Relaxed structures: RuFe2Pd

Biaxial strain was applied to RuFe2Pd in the (001) plane. Positive strain is tensile. The atoms and the rest of the lattice relaxed, so that the only stress is the imposed one.

RuFe2Pd (P4/mmm), spin-polarized, relaxed in PBE (VASP) (doubtful):
{"group": "P4/mmm", "cell": {"a": 3.049, "c": 5.856}, "sites": [["Fe", "2g", 0, 0, 0.2412], ["Pd", "1d", 0.5, 0.5, 0.5], ["Ru", "1c", 0.5, 0.5, 0]]}

RuFe2Pd (P4/mmm), -0.8% biaxial strain in the (001) plane, spin-polarized, relaxed in PBE (VASP) (doubtful):
{"group": "P4/mmm", "cell": {"a": 3.025, "c": 5.924}, "sites": [["Fe", "2g", 0, 0, 0.2408], ["Pd", "1d", 0.5, 0.5, 0.5], ["Ru", "1c", 0.5, 0.5, 0]]}

RuFe2Pd (P4/mmm), -1.6% biaxial strain in the (001) plane, spin-polarized, relaxed in PBE (VASP) (doubtful):
{"group": "P4/mmm", "cell": {"a": 3.0, "c": 6.0}, "sites": [["Fe", "2g", 0, 0, 0.2404], ["Pd", "1d", 0.5, 0.5, 0.5], ["Ru", "1c", 0.5, 0.5, 0]]}

RuFe2Pd (P4/mmm), -2.4% biaxial strain in the (001) plane, spin-polarized, relaxed in PBE (VASP) (doubtful):
{"group": "P4/mmm", "cell": {"a": 2.976, "c": 6.088}, "sites": [["Fe", "2g", 0, 0, 0.2398], ["Pd", "1d", 0.5, 0.5, 0.5], ["Ru", "1c", 0.5, 0.5, 0]]}

RuFe2Pd (P4/mmm), -2.4% biaxial strain in the (001) plane, other dimensions held, spin-polarized, relaxed in PBE (VASP) (doubtful):
{"group": "P4/mmm", "cell": {"a": 2.976, "c": 5.856}, "sites": [["Fe", "2g", 0, 0, 0.2415], ["Pd", "1d", 0.5, 0.5, 0.5], ["Ru", "1c", 0.5, 0.5, 0]]}
